ZnGa2SnN4 (I-42m)

This crystal was modelled from ZnGa2GeN4 (I-42m) by replacing Ge by Sn.

Method
Structure relaxed by r2SCAN in our DFT code. Also run on that structure: G0W0@HSE06 (VASP). Relaxed separately: PBEsol (our DFT code).

Computing times, on virtual CPUs of a shared AMD EPYC server
Method | k-points | One run
r2SCAN (our DFT code) | 8×8×8 | 66 s on 1 CPU
PBEsol (our DFT code) | 8×8×8 | 38 s on 1 CPU
TPSS (VASP) | 8×8×8 | not given
TASK (VASP) | 8×8×8 | not given
HSE06 (our DFT code) | 4×4×4 | 38 s on 1 CPU
DD-r2SCANH+SOC (our DFT code) | 4×4×4 | 3.3 min on 4 CPUs
G0W0@HSE06 (VASP) | 3×3×3 | not given
evGW0@PBEsol (VASP) | 4×4×4 | not given
One run is the wall time to compute the 8-atom cell from scratch, at fixed geometry with those k-points, plus any analysis of its bands, orbitals and charges, which differs between methods. One run of DD-r2SCANH+SOC (our DFT code) leaves out the run for its permittivity.

The G0W0@HSE06 gap is rough, as its basis and k-mesh aren't fully converged.

Structure
data_ZnGa2SnN4
_symmetry_space_group_name_H-M 'I-42m'
_symmetry_Int_Tables_number 121
_cell_length_a 4.608
_cell_length_b 4.608
_cell_length_c 9.324
_cell_angle_alpha 90
_cell_angle_beta 90
_cell_angle_gamma 90
loop_
_atom_site_label
_atom_site_fract_x
_atom_site_fract_y
_atom_site_fract_z
N1 0.2477 0.2477 0.133
Zn1 0 0 0
Ga1 0 0.5 0.25
Sn1 0 0 0.5

Zn has 4 N at 2.04 Å; Ga has 4 N at 1.96 Å; Sn has 4 N at 2.06 Å.

Stability
At 0 K, r2SCAN finds no imaginary vibration at the zone centre.

Properties
Band gap (eV): r2SCAN gives 1.08, G0W0@HSE06 gives 2.15, PBEsol gives 0.68
Formation energy (eV/atom): r2SCAN gives −0.348, PBEsol gives −0.303
Volume per atom (Å³): r2SCAN gives 12.37, PBEsol gives 12.34
Bulk modulus (GPa): PBEsol gives 167
Harmonic-mean electron mass (m_e): r2SCAN gives 0.116, PBEsol gives 0.087
Harmonic-mean hole mass (m_e): r2SCAN gives 0.28, PBEsol gives 0.22

In r2SCAN the gap is direct; the valence edge is mainly N p; the conduction edge is mainly N s and Ga s. The self-consistent evGW0@PBEsol in the program VASP gives a band gap of 1.81 eV.